Relaxed structures: Y2FeC

In Y2FeC, the spins of the Fe atoms were started parallel, alternating in sign from one plane of Fe to the next, or absent. Indices refer to the conventional cell of the ordered crystal (Immm). The atoms, the lattice and the sizes of the moments relaxed in each state.

Y2FeC (Immm), spins ferromagnetic, relaxed in PBEsol (GPAW):
{"group": "Immm", "cell": {"a": 3.497, "b": 3.647, "c": 12.604}, "sites": [["C", "2d", 0, 0.5, 0], ["Fe", "2a", 0, 0, 0], ["Y", "4i", 0, 0, 0.3693]]}

Y2FeC (Immm), spins ferromagnetic, relaxed in AM05 (VASP):
{"group": "Immm", "cell": {"a": 3.495, "b": 3.627, "c": 12.712}, "sites": [["C", "2d", 0, 0.5, 0], ["Fe", "2a", 0, 0, 0], ["Y", "4i", 0, 0, 0.3706]]}

Y2FeC (Immm), spins ferromagnetic, relaxed in GAM (VASP) (doubtful):
{"group": "Immm", "cell": {"a": 3.554, "b": 3.788, "c": 12.445}, "sites": [["C", "2d", 0, 0.5, 0], ["Fe", "2a", 0, 0, 0], ["Y", "4i", 0, 0, 0.3622]]}

Y2FeC (Immm), spins ferromagnetic, relaxed in r2SCAN (VASP) (doubtful):
{"group": "Immm", "cell": {"a": 3.56, "b": 3.722, "c": 12.792}, "sites": [["C", "2d", 0, 0.5, 0], ["Fe", "2a", 0, 0, 0], ["Y", "4i", 0, 0, 0.3684]]}

Y2FeC (Immm), spins alternating (001) planes, relaxed in PBEsol (GPAW):
{"group": "Immm", "cell": {"a": 3.496, "b": 3.639, "c": 12.668}, "sites": [["C", "2d", 0, 0.5, 0], ["Fe", "2a", 0, 0, 0], ["Y", "4i", 0, 0, 0.3702]]}

Y2FeC (Immm), spins alternating (001) planes, relaxed in AM05 (VASP):
{"group": "Immm", "cell": {"a": 3.492, "b": 3.622, "c": 12.768}, "sites": [["C", "2d", 0, 0.5, 0], ["Fe", "2a", 0, 0, 0], ["Y", "4i", 0, 0, 0.3711]]}

Y2FeC (Immm), spins alternating (001) planes, relaxed in GAM (VASP):
{"group": "Immm", "cell": {"a": 3.519, "b": 3.813, "c": 12.555}, "sites": [["C", "2d", 0, 0.5, 0], ["Fe", "2a", 0, 0, 0], ["Y", "4i", 0, 0, 0.3625]]}

Y2FeC (Immm), spins alternating (001) planes, relaxed in r2SCAN (VASP):
{"group": "Immm", "cell": {"a": 3.564, "b": 3.673, "c": 12.727}, "sites": [["C", "2d", 0, 0.5, 0], ["Fe", "2a", 0, 0, 0], ["Y", "4i", 0, 0, 0.3682]]}

Y2FeC (started in Immm), spins alternating (110) planes, relaxed in PBEsol (GPAW):
{"group": "C2/m", "cell": {"a": 5.05, "b": 12.693, "c": 3.49, "beta": 133.53}, "sites": [["C", "2d", 0, 0.5, 0.5], ["Fe", "2a", 0, 0, 0], ["Y", "4g", 0, 0.37, 0]]}

Y2FeC (started in Immm), spins alternating (110) planes, relaxed in AM05 (VASP):
{"group": "C2/m", "cell": {"a": 5.036, "b": 12.763, "c": 3.491, "beta": 133.72}, "sites": [["C", "2d", 0, 0.5, 0.5], ["Fe", "2a", 0, 0, 0], ["Y", "4g", 0, 0.3709, 0]]}

Y2FeC (started in Immm), spins alternating (110) planes, relaxed in GAM (VASP):
{"group": "C2/m", "cell": {"a": 5.185, "b": 12.546, "c": 3.575, "beta": 133.53}, "sites": [["C", "2d", 0, 0.5, 0.5], ["Fe", "2a", 0, 0, 0], ["Y", "4g", 0, 0.3631, 0]]}

Y2FeC (started in Immm), spins alternating (110) planes, relaxed in r2SCAN (VASP):
{"group": "C2/m", "cell": {"a": 5.149, "b": 12.933, "c": 3.546, "beta": 133.51}, "sites": [["C", "2d", 0, 0.5, 0.5], ["Fe", "2a", 0, 0, 0], ["Y", "4g", 0, 0.3694, 0]]}

Y2FeC (Immm), no spin, relaxed in PBEsol (GPAW) (doubtful):
{"group": "Immm", "cell": {"a": 3.484, "b": 3.637, "c": 12.724}, "sites": [["C", "2d", 0, 0.5, 0], ["Fe", "2a", 0, 0, 0], ["Y", "4i", 0, 0, 0.3711]]}

Y2FeC (Immm), no spin, relaxed in AM05 (VASP):
{"group": "Immm", "cell": {"a": 3.485, "b": 3.62, "c": 12.8}, "sites": [["C", "2d", 0, 0.5, 0], ["Fe", "2a", 0, 0, 0], ["Y", "4i", 0, 0, 0.3717]]}

Y2FeC (Immm), no spin, relaxed in GAM (VASP):
{"group": "Immm", "cell": {"a": 3.542, "b": 3.65, "c": 12.633}, "sites": [["C", "2d", 0, 0.5, 0], ["Fe", "2a", 0, 0, 0], ["Y", "4i", 0, 0, 0.3654]]}

Y2FeC (Immm), no spin, relaxed in r2SCAN (VASP):
{"group": "Immm", "cell": {"a": 3.527, "b": 3.632, "c": 13.038}, "sites": [["C", "2d", 0, 0.5, 0], ["Fe", "2a", 0, 0, 0], ["Y", "4i", 0, 0, 0.3724]]}

Y2FeC (Immm), no spin, relaxed in r2SCAN-L (VASP):
{"group": "Immm", "cell": {"a": 3.525, "b": 3.645, "c": 12.853}, "sites": [["C", "2d", 0, 0.5, 0], ["Fe", "2a", 0, 0, 0], ["Y", "4i", 0, 0, 0.3707]]}
